Relaxed structures: TaW3N4

In TaW3N4, every Ta atom was replaced by V or Mo. Each began in the structure of TaW3N4, and the atoms and the lattice relaxed within its symmetry.

TaW3N4 (Amm2), relaxed in PBEsol:
{"group": "Amm2", "cell": {"a": 2.864, "b": 5.741, "c": 9.919}, "sites": [["N", "4d", 0, 0.2467, 0.5826], ["N", "4e", 0.5, 0.2489, 0.8339], ["Ta", "2a", 0, 0, 0.7495], ["W", "2a", 0, 0, 0.2483], ["W", "2b", 0.5, 0, 0.0038], ["W", "2b", 0.5, 0, 0.4988]]}

VW3N4 (Amm2), relaxed in r2SCAN:
{"group": "Amm2", "cell": {"a": 2.837, "b": 5.629, "c": 9.811}, "sites": [["N", "4d", 0, 0.248, 0.5847], ["N", "4e", 0.5, 0.2478, 0.8319], ["V", "2a", 0, 0, 0.7517], ["W", "2a", 0, 0, 0.2517], ["W", "2b", 0.5, 0, 0.5005], ["W", "2b", 0.5, 0, 0.9961]]}

MoW3N4 (Amm2), relaxed in r2SCAN:
{"group": "Amm2", "cell": {"a": 2.855, "b": 5.765, "c": 9.888}, "sites": [["Mo", "2a", 0, 0, 0.7522], ["N", "4d", 0, 0.2451, 0.0819], ["N", "4e", 0.5, 0.2385, 0.3347], ["W", "2a", 0, 0, 0.2518], ["W", "2b", 0.5, 0, 0.5004], ["W", "2b", 0.5, 0, 0.9957]]}

VW3N4 (Amm2), held on the lattice of TaW3N4, relaxed in PBEsol:
{"group": "Amm2", "cell": {"a": 2.864, "b": 5.741, "c": 9.919}, "sites": [["N", "4d", 0, 0.2482, 0.5842], ["N", "4e", 0.5, 0.2492, 0.8326], ["V", "2a", 0, 0, 0.7514], ["W", "2a", 0, 0, 0.2516], ["W", "2b", 0.5, 0, 0.5007], ["W", "2b", 0.5, 0, 0.9961]]}

VW3N4 (Amm2), held on the lattice of TaW3N4, relaxed in r2SCAN:
{"group": "Amm2", "cell": {"a": 2.876, "b": 5.77, "c": 9.956}, "sites": [["N", "4d", 0, 0.2489, 0.584], ["N", "4e", 0.5, 0.2496, 0.3327], ["V", "2a", 0, 0, 0.752], ["W", "2a", 0, 0, 0.2521], ["W", "2b", 0.5, 0, 0.5001], ["W", "2b", 0.5, 0, 0.9957]]}
